Relaxed structures: Mo4AlGeC2

Biaxial strain was applied to Mo4AlGeC2 in the (10-10) plane. Positive strain is tensile. Indices refer to the conventional cell of the ordered crystal (P-6m2). The atoms and the rest of the lattice relaxed, so that the only stress is the imposed one.

Mo4AlGeC2 (P-6m2), relaxed in vdW-DF3-opt2 (Quantum ESPRESSO):
{"group": "P-6m2", "cell": {"a": 3.067, "c": 12.988}, "sites": [["Al", "1a", 0, 0, 0], ["C", "2i", "2/3", "1/3", 0.2543], ["Ge", "1d", "1/3", "2/3", 0.5], ["Mo", "2g", 0, 0, 0.3448], ["Mo", "2h", "1/3", "2/3", 0.1657]]}

Mo4AlGeC2 (P-6m2), relaxed in r2SCAN+rVV10 (our DFT code):
{"group": "P-6m2", "cell": {"a": 3.063, "c": 12.98}, "sites": [["Al", "1a", 0, 0, 0], ["C", "2i", "2/3", "1/3", 0.2548], ["Ge", "1d", "1/3", "2/3", 0.5], ["Mo", "2g", 0, 0, 0.3455], ["Mo", "2h", "1/3", "2/3", 0.1663]]}

Mo4AlGeC2 (P-6m2), relaxed in HSEsol (our DFT code):
{"group": "P-6m2", "cell": {"a": 3.039, "c": 12.866}, "sites": [["Al", "1a", 0, 0, 0], ["C", "2i", "2/3", "1/3", 0.2549], ["Ge", "1d", "1/3", "2/3", 0.5], ["Mo", "2g", 0, 0, 0.3451], ["Mo", "2h", "1/3", "2/3", 0.1678]]}

Mo4AlGeC2 (P-6m2), -2.4% biaxial strain in the (10-10) plane, relaxed in r2SCAN (our DFT code):
{"group": "Amm2", "cell": {"a": 12.683, "b": 2.998, "c": 5.439}, "sites": [["Al", "2a", 0, 0, 0.0067], ["C", "4c", 0.2541, 0, 0.6664], ["Ge", "2b", 0.5, 0, 0.3275], ["Mo", "4c", 0.1652, 0, 0.3349], ["Mo", "4c", 0.3457, 0, 0.9983]]}

Mo4AlGeC2 (P-6m2), -2.4% biaxial strain in the (10-10) plane, relaxed in PBEsol (our DFT code):
{"group": "Amm2", "cell": {"a": 12.662, "b": 2.976, "c": 5.398}, "sites": [["Al", "2a", 0, 0, 0.0072], ["C", "4c", 0.2538, 0, 0.6664], ["Ge", "2b", 0.5, 0, 0.3269], ["Mo", "4c", 0.1648, 0, 0.3353], ["Mo", "4c", 0.3452, 0, 0.9978]]}

Mo4AlGeC2 (P-6m2), -2.4% biaxial strain in the (10-10) plane, relaxed in r2SCAN+rVV10 (our DFT code):
{"group": "Amm2", "cell": {"a": 12.669, "b": 2.99, "c": 5.424}, "sites": [["Al", "2a", 0, 0, 0.007], ["C", "4c", 0.2541, 0, 0.6664], ["Ge", "2b", 0.5, 0, 0.3272], ["Mo", "4c", 0.1649, 0, 0.335], ["Mo", "4c", 0.346, 0, 0.9981]]}

Mo4AlGeC2 (P-6m2), -2.4% biaxial strain in the (10-10) plane, relaxed in HSE06 (our DFT code):
{"group": "Amm2", "cell": {"a": 12.611, "b": 2.984, "c": 5.408}, "sites": [["Al", "2a", 0, 0, 0.0059], ["C", "4c", 0.254, 0, 0.6663], ["Ge", "2b", 0.5, 0, 0.3281], ["Mo", "4c", 0.1662, 0, 0.3345], ["Mo", "4c", 0.345, 0, 0.9988]]}

Mo4AlGeC2 (P-6m2), -2.4% biaxial strain in the (10-10) plane, relaxed in HSEsol (our DFT code):
{"group": "Amm2", "cell": {"a": 12.549, "b": 2.967, "c": 5.376}, "sites": [["Al", "2a", 0, 0, 0.0062], ["C", "4c", 0.2542, 0, 0.6663], ["Ge", "2b", 0.5, 0, 0.3278], ["Mo", "4c", 0.1661, 0, 0.3347], ["Mo", "4c", 0.3454, 0, 0.9986]]}

Mo4AlGeC2 (P-6m2), -1.2% biaxial strain in the (10-10) plane, relaxed in r2SCAN (our DFT code):
{"group": "Amm2", "cell": {"a": 12.839, "b": 3.035, "c": 5.377}, "sites": [["Al", "2a", 0, 0, 0.0032], ["C", "4c", 0.2545, 0, 0.6665], ["Ge", "2b", 0.5, 0, 0.3306], ["Mo", "4c", 0.1659, 0, 0.334], ["Mo", "4c", 0.3456, 0, 0.9992]]}

Mo4AlGeC2 (P-6m2), -1.2% biaxial strain in the (10-10) plane, relaxed in PBEsol (our DFT code):
{"group": "Amm2", "cell": {"a": 12.818, "b": 3.013, "c": 5.337}, "sites": [["Al", "2a", 0, 0, 0.0034], ["C", "4c", 0.2541, 0, 0.6665], ["Ge", "2b", 0.5, 0, 0.3304], ["Mo", "4c", 0.1656, 0, 0.3342], ["Mo", "4c", 0.3449, 0, 0.999]]}

Mo4AlGeC2 (P-6m2), -1.2% biaxial strain in the (10-10) plane, relaxed in r2SCAN+rVV10 (our DFT code):
{"group": "Amm2", "cell": {"a": 12.825, "b": 3.026, "c": 5.363}, "sites": [["Al", "2a", 0, 0, 0.0033], ["C", "4c", 0.2545, 0, 0.6665], ["Ge", "2b", 0.5, 0, 0.3305], ["Mo", "4c", 0.1657, 0, 0.3341], ["Mo", "4c", 0.3458, 0, 0.9992]]}

Mo4AlGeC2 (P-6m2), -1.2% biaxial strain in the (10-10) plane, relaxed in HSE06 (our DFT code):
{"group": "Amm2", "cell": {"a": 12.766, "b": 3.021, "c": 5.349}, "sites": [["Al", "2a", 0, 0, 0.0027], ["C", "4c", 0.2544, 0, 0.6665], ["Ge", "2b", 0.5, 0, 0.3309], ["Mo", "4c", 0.167, 0, 0.3339], ["Mo", "4c", 0.3449, 0, 0.9995]]}

Mo4AlGeC2 (P-6m2), -1.2% biaxial strain in the (10-10) plane, relaxed in HSEsol (our DFT code):
{"group": "Amm2", "cell": {"a": 12.704, "b": 3.004, "c": 5.318}, "sites": [["Al", "2a", 0, 0, 0.0029], ["C", "4c", 0.2546, 0, 0.6665], ["Ge", "2b", 0.5, 0, 0.3308], ["Mo", "4c", 0.167, 0, 0.334], ["Mo", "4c", 0.3453, 0, 0.9994]]}

Mo4AlGeC2 (P-6m2), +1.2% biaxial strain in the (10-10) plane, relaxed in r2SCAN (our DFT code):
{"group": "Amm2", "cell": {"a": 13.151, "b": 3.108, "c": 5.267}, "sites": [["Al", "2a", 0, 0, 0.0028], ["C", "4c", 0.2549, 0, 0.3332], ["Ge", "2b", 0.5, 0, 0.6645], ["Mo", "4c", 0.1672, 0, 0.6671], ["Mo", "4c", 0.3448, 0, 0.9994]]}

Mo4AlGeC2 (P-6m2), +1.2% biaxial strain in the (10-10) plane, relaxed in PBEsol (our DFT code):
{"group": "Amm2", "cell": {"a": 13.129, "b": 3.086, "c": 5.229}, "sites": [["Al", "2a", 0, 0, 0.997], ["C", "4c", 0.2546, 0, 0.6668], ["Ge", "2b", 0.5, 0, 0.3358], ["Mo", "4c", 0.1669, 0, 0.3326], ["Mo", "4c", 0.3442, 0, 0.0009]]}

Mo4AlGeC2 (P-6m2), +1.2% biaxial strain in the (10-10) plane, relaxed in r2SCAN+rVV10 (our DFT code):
{"group": "Amm2", "cell": {"a": 13.136, "b": 3.1, "c": 5.252}, "sites": [["Al", "2a", 0, 0, 0.997], ["C", "4c", 0.2549, 0, 0.6668], ["Ge", "2b", 0.5, 0, 0.3357], ["Mo", "4c", 0.167, 0, 0.3328], ["Mo", "4c", 0.3451, 0, 0.0007]]}

Mo4AlGeC2 (P-6m2), +1.2% biaxial strain in the (10-10) plane, relaxed in HSE06 (our DFT code):
{"group": "Amm2", "cell": {"a": 13.076, "b": 3.094, "c": 5.247}, "sites": [["Al", "2a", 0, 0, 0.9978], ["C", "4c", 0.255, 0, 0.6668], ["Ge", "2b", 0.5, 0, 0.3352], ["Mo", "4c", 0.1685, 0, 0.3328], ["Mo", "4c", 0.3442, 0, 0.0005]]}

Mo4AlGeC2 (P-6m2), +1.2% biaxial strain in the (10-10) plane, relaxed in HSEsol (our DFT code):
{"group": "Amm2", "cell": {"a": 13.012, "b": 3.077, "c": 5.217}, "sites": [["Al", "2a", 0, 0, 0.9976], ["C", "4c", 0.2552, 0, 0.6669], ["Ge", "2b", 0.5, 0, 0.3354], ["Mo", "4c", 0.1686, 0, 0.3327], ["Mo", "4c", 0.3447, 0, 0.0006]]}

Mo4AlGeC2 (P-6m2), +2.4% biaxial strain in the (10-10) plane, relaxed in r2SCAN (our DFT code):
{"group": "Amm2", "cell": {"a": 13.307, "b": 3.145, "c": 5.216}, "sites": [["Al", "2a", 0, 0, 0.0052], ["C", "4c", 0.255, 0, 0.333], ["Ge", "2b", 0.5, 0, 0.6628], ["Mo", "4c", 0.1678, 0, 0.6675], ["Mo", "4c", 0.3443, 0, 0.9988]]}

Mo4AlGeC2 (P-6m2), +2.4% biaxial strain in the (10-10) plane, relaxed in PBEsol (our DFT code):
{"group": "Amm2", "cell": {"a": 13.285, "b": 3.122, "c": 5.178}, "sites": [["Al", "2a", 0, 0, 0.0057], ["C", "4c", 0.2546, 0, 0.3331], ["Ge", "2b", 0.5, 0, 0.662], ["Mo", "4c", 0.1674, 0, 0.6681], ["Mo", "4c", 0.3435, 0, 0.9983]]}

Mo4AlGeC2 (P-6m2), +2.4% biaxial strain in the (10-10) plane, relaxed in vdW-DF3-opt2 (Quantum ESPRESSO):
{"group": "Amm2", "cell": {"a": 13.302, "b": 3.141, "c": 5.206}, "sites": [["Al", "2a", 0, 0, 0.0058], ["C", "4c", 0.2545, 0, 0.3332], ["Ge", "2b", 0.5, 0, 0.6616], ["Mo", "4c", 0.1667, 0, 0.6681], ["Mo", "4c", 0.3437, 0, 0.9984]]}

Mo4AlGeC2 (P-6m2), +2.4% biaxial strain in the (10-10) plane, relaxed in r2SCAN+rVV10 (our DFT code):
{"group": "Amm2", "cell": {"a": 13.292, "b": 3.137, "c": 5.201}, "sites": [["Al", "2a", 0, 0, 0.0056], ["C", "4c", 0.2551, 0, 0.333], ["Ge", "2b", 0.5, 0, 0.6624], ["Mo", "4c", 0.1675, 0, 0.6676], ["Mo", "4c", 0.3446, 0, 0.9987]]}

Mo4AlGeC2 (P-6m2), +2.4% biaxial strain in the (10-10) plane, relaxed in HSE06 (our DFT code):
{"group": "Amm2", "cell": {"a": 13.231, "b": 3.131, "c": 5.199}, "sites": [["Al", "2a", 0, 0, 0.0039], ["C", "4c", 0.2551, 0, 0.333], ["Ge", "2b", 0.5, 0, 0.6634], ["Mo", "4c", 0.1691, 0, 0.6676], ["Mo", "4c", 0.3436, 0, 0.9991]]}

Mo4AlGeC2 (P-6m2), +2.4% biaxial strain in the (10-10) plane, relaxed in HSEsol (our DFT code):
{"group": "Amm2", "cell": {"a": 13.167, "b": 3.113, "c": 5.169}, "sites": [["Al", "2a", 0, 0, 0.0043], ["C", "4c", 0.2554, 0, 0.333], ["Ge", "2b", 0.5, 0, 0.663], ["Mo", "4c", 0.1692, 0, 0.6678], ["Mo", "4c", 0.3442, 0, 0.9989]]}

Mo4AlGeC2 (P-6m2), +2.4% biaxial strain in the (10-10) plane, other dimensions held, relaxed in r2SCAN (our DFT code):
{"group": "Amm2", "cell": {"a": 13.307, "b": 3.145, "c": 5.32}, "sites": [["Al", "2a", 0, 0, 0.0019], ["C", "4c", 0.2557, 0, 0.3332], ["Ge", "2b", 0.5, 0, 0.665], ["Mo", "4c", 0.1696, 0, 0.667], ["Mo", "4c", 0.3442, 0, 0.9996]]}

Mo4AlGeC2 (P-6m2), +2.4% biaxial strain in the (10-10) plane, other dimensions held, relaxed in PBEsol (our DFT code):
{"group": "Amm2", "cell": {"a": 13.285, "b": 3.122, "c": 5.281}, "sites": [["Al", "2a", 0, 0, 0.0023], ["C", "4c", 0.2553, 0, 0.3332], ["Ge", "2b", 0.5, 0, 0.6646], ["Mo", "4c", 0.1692, 0, 0.6673], ["Mo", "4c", 0.3433, 0, 0.9994]]}

Mo4AlGeC2 (P-6m2), +2.4% biaxial strain in the (10-10) plane, other dimensions held, relaxed in r2SCAN+rVV10 (our DFT code):
{"group": "Amm2", "cell": {"a": 13.292, "b": 3.137, "c": 5.306}, "sites": [["Al", "2a", 0, 0, 0.0022], ["C", "4c", 0.2557, 0, 0.3332], ["Ge", "2b", 0.5, 0, 0.6648], ["Mo", "4c", 0.1693, 0, 0.6671], ["Mo", "4c", 0.3445, 0, 0.9996]]}

Mo4AlGeC2 (P-6m2), +2.4% biaxial strain in the (10-10) plane, other dimensions held, relaxed in HSE06 (our DFT code):
{"group": "Amm2", "cell": {"a": 13.231, "b": 3.131, "c": 5.296}, "sites": [["Al", "2a", 0, 0, 0.0014], ["C", "4c", 0.2557, 0, 0.3332], ["Ge", "2b", 0.5, 0, 0.6652], ["Mo", "4c", 0.1707, 0, 0.6671], ["Mo", "4c", 0.3436, 0, 0.9998]]}

Mo4AlGeC2 (P-6m2), +2.4% biaxial strain in the (10-10) plane, other dimensions held, relaxed in HSEsol (our DFT code):
{"group": "Amm2", "cell": {"a": 13.167, "b": 3.113, "c": 5.266}, "sites": [["Al", "2a", 0, 0, 0.0017], ["C", "4c", 0.256, 0, 0.3332], ["Ge", "2b", 0.5, 0, 0.665], ["Mo", "4c", 0.1708, 0, 0.6672], ["Mo", "4c", 0.3443, 0, 0.9997]]}
